Relaxed structures: La2Cr2CSi2

Hydrostatic pressure was applied to La2Cr2CSi2. The atoms and the lattice relaxed at each pressure.

La2Cr2CSi2 (I4/mmm), relaxed in PBEsol (Quantum ESPRESSO):
{"group": "I4/mmm", "cell": {"a": 3.978, "c": 15.735}, "sites": [["C", "2a", 0, 0, 0], ["Cr", "4c", 0, 0.5, 0], ["La", "4e", 0, 0, 0.1617], ["Si", "4e", 0, 0, 0.4077]]}

La2Cr2CSi2 (I4/mmm), relaxed in LDA (our DFT code):
{"group": "I4/mmm", "cell": {"a": 3.945, "c": 15.52}, "sites": [["C", "2a", 0, 0, 0], ["Cr", "4c", 0, 0.5, 0], ["La", "4e", 0, 0, 0.1634], ["Si", "4e", 0, 0, 0.4073]]}

La2Cr2CSi2 (I4/mmm), relaxed in vdW-DF3-opt2 (Quantum ESPRESSO):
{"group": "I4/mmm", "cell": {"a": 4.006, "c": 15.713}, "sites": [["C", "2a", 0, 0, 0], ["Cr", "4c", 0, 0.5, 0], ["La", "4e", 0, 0, 0.1632], ["Si", "4e", 0, 0, 0.4063]]}

La2Cr2CSi2 (I4/mmm), relaxed in r2SCAN+rVV10 (our DFT code):
{"group": "I4/mmm", "cell": {"a": 4.009, "c": 16.002}, "sites": [["C", "2a", 0, 0, 0], ["Cr", "4c", 0, 0.5, 0], ["La", "4e", 0, 0, 0.1587], ["Si", "4e", 0, 0, 0.4092]]}

La2Cr2CSi2 (I4/mmm), relaxed in HSE06 (our DFT code):
{"group": "I4/mmm", "cell": {"a": 3.999, "c": 16.251}, "sites": [["C", "2a", 0, 0, 0], ["Cr", "4c", 0, 0.5, 0], ["La", "4e", 0, 0, 0.1549], ["Si", "4e", 0, 0, 0.4107]]}

La2Cr2CSi2 (I4/mmm), at 2 GPa, relaxed in r2SCAN (our DFT code):
{"group": "I4/mmm", "cell": {"a": 4.0, "c": 15.779}, "sites": [["C", "2a", 0, 0, 0], ["Cr", "4c", 0, 0.5, 0], ["La", "4e", 0, 0, 0.1606], ["Si", "4e", 0, 0, 0.4077]]}

La2Cr2CSi2 (I4/mmm), at 2 GPa, relaxed in PBEsol (Quantum ESPRESSO):
{"group": "I4/mmm", "cell": {"a": 3.958, "c": 15.365}, "sites": [["C", "2a", 0, 0, 0], ["Cr", "4c", 0, 0.5, 0], ["La", "4e", 0, 0, 0.1657], ["Si", "4e", 0, 0, 0.4052]]}

La2Cr2CSi2 (I4/mmm), at 2 GPa, relaxed in LDA (our DFT code):
{"group": "I4/mmm", "cell": {"a": 3.926, "c": 15.181}, "sites": [["C", "2a", 0, 0, 0], ["Cr", "4c", 0, 0.5, 0], ["La", "4e", 0, 0, 0.1674], ["Si", "4e", 0, 0, 0.405]]}

La2Cr2CSi2 (I4/mmm), at 2 GPa, relaxed in vdW-DF3-opt2 (Quantum ESPRESSO):
{"group": "I4/mmm", "cell": {"a": 3.985, "c": 15.41}, "sites": [["C", "2a", 0, 0, 0], ["Cr", "4c", 0, 0.5, 0], ["La", "4e", 0, 0, 0.1665], ["Si", "4e", 0, 0, 0.4042]]}

La2Cr2CSi2 (I4/mmm), at 2 GPa, relaxed in r2SCAN+rVV10 (our DFT code):
{"group": "I4/mmm", "cell": {"a": 3.99, "c": 15.582}, "sites": [["C", "2a", 0, 0, 0], ["Cr", "4c", 0, 0.5, 0], ["La", "4e", 0, 0, 0.1629], ["Si", "4e", 0, 0, 0.4063]]}

La2Cr2CSi2 (I4/mmm), at 2 GPa, relaxed in HSE06 (our DFT code):
{"group": "I4/mmm", "cell": {"a": 3.982, "c": 15.815}, "sites": [["C", "2a", 0, 0, 0], ["Cr", "4c", 0, 0.5, 0], ["La", "4e", 0, 0, 0.1589], ["Si", "4e", 0, 0, 0.4079]]}

La2Cr2CSi2 (I4/mmm), at 4 GPa, relaxed in r2SCAN (our DFT code):
{"group": "I4/mmm", "cell": {"a": 3.981, "c": 15.451}, "sites": [["C", "2a", 0, 0, 0], ["Cr", "4c", 0, 0.5, 0], ["La", "4e", 0, 0, 0.1642], ["Si", "4e", 0, 0, 0.4056]]}

La2Cr2CSi2 (I4/mmm), at 4 GPa, relaxed in PBEsol (Quantum ESPRESSO):
{"group": "I4/mmm", "cell": {"a": 3.94, "c": 15.124}, "sites": [["C", "2a", 0, 0, 0], ["Cr", "4c", 0, 0.5, 0], ["La", "4e", 0, 0, 0.1685], ["Si", "4e", 0, 0, 0.4036]]}

La2Cr2CSi2 (I4/mmm), at 4 GPa, relaxed in LDA (our DFT code):
{"group": "I4/mmm", "cell": {"a": 3.908, "c": 14.967}, "sites": [["C", "2a", 0, 0, 0], ["Cr", "4c", 0, 0.5, 0], ["La", "4e", 0, 0, 0.17], ["Si", "4e", 0, 0, 0.4037]]}

La2Cr2CSi2 (I4/mmm), at 4 GPa, relaxed in vdW-DF3-opt2 (Quantum ESPRESSO):
{"group": "I4/mmm", "cell": {"a": 3.965, "c": 15.196}, "sites": [["C", "2a", 0, 0, 0], ["Cr", "4c", 0, 0.5, 0], ["La", "4e", 0, 0, 0.1689], ["Si", "4e", 0, 0, 0.403]]}

La2Cr2CSi2 (I4/mmm), at 4 GPa, relaxed in r2SCAN+rVV10 (our DFT code):
{"group": "I4/mmm", "cell": {"a": 3.97, "c": 15.305}, "sites": [["C", "2a", 0, 0, 0], ["Cr", "4c", 0, 0.5, 0], ["La", "4e", 0, 0, 0.1662], ["Si", "4e", 0, 0, 0.4045]]}

La2Cr2CSi2 (I4/mmm), at 4 GPa, relaxed in HSE06 (our DFT code):
{"group": "I4/mmm", "cell": {"a": 3.964, "c": 15.521}, "sites": [["C", "2a", 0, 0, 0], ["Cr", "4c", 0, 0.5, 0], ["La", "4e", 0, 0, 0.1618], ["Si", "4e", 0, 0, 0.406]]}

La2Cr2CSi2 (I4/mmm), at 6 GPa, relaxed in r2SCAN (our DFT code):
{"group": "I4/mmm", "cell": {"a": 3.961, "c": 15.216}, "sites": [["C", "2a", 0, 0, 0], ["Cr", "4c", 0, 0.5, 0], ["La", "4e", 0, 0, 0.167], ["Si", "4e", 0, 0, 0.4041]]}

La2Cr2CSi2 (I4/mmm), at 6 GPa, relaxed in PBEsol (Quantum ESPRESSO):
{"group": "I4/mmm", "cell": {"a": 3.921, "c": 14.951}, "sites": [["C", "2a", 0, 0, 0], ["Cr", "4c", 0, 0.5, 0], ["La", "4e", 0, 0, 0.1706], ["Si", "4e", 0, 0, 0.4026]]}

La2Cr2CSi2 (I4/mmm), at 6 GPa, relaxed in LDA (our DFT code):
{"group": "I4/mmm", "cell": {"a": 3.89, "c": 14.798}, "sites": [["C", "2a", 0, 0, 0], ["Cr", "4c", 0, 0.5, 0], ["La", "4e", 0, 0, 0.172], ["Si", "4e", 0, 0, 0.4028]]}

La2Cr2CSi2 (I4/mmm), at 6 GPa, relaxed in vdW-DF3-opt2 (Quantum ESPRESSO):
{"group": "I4/mmm", "cell": {"a": 3.947, "c": 15.036}, "sites": [["C", "2a", 0, 0, 0], ["Cr", "4c", 0, 0.5, 0], ["La", "4e", 0, 0, 0.1707], ["Si", "4e", 0, 0, 0.4021]]}

La2Cr2CSi2 (I4/mmm), at 6 GPa, relaxed in r2SCAN+rVV10 (our DFT code):
{"group": "I4/mmm", "cell": {"a": 3.95, "c": 15.109}, "sites": [["C", "2a", 0, 0, 0], ["Cr", "4c", 0, 0.5, 0], ["La", "4e", 0, 0, 0.1686], ["Si", "4e", 0, 0, 0.4034]]}

La2Cr2CSi2 (I4/mmm), at 6 GPa, relaxed in HSE06 (our DFT code):
{"group": "I4/mmm", "cell": {"a": 3.946, "c": 15.299}, "sites": [["C", "2a", 0, 0, 0], ["Cr", "4c", 0, 0.5, 0], ["La", "4e", 0, 0, 0.1642], ["Si", "4e", 0, 0, 0.4046]]}
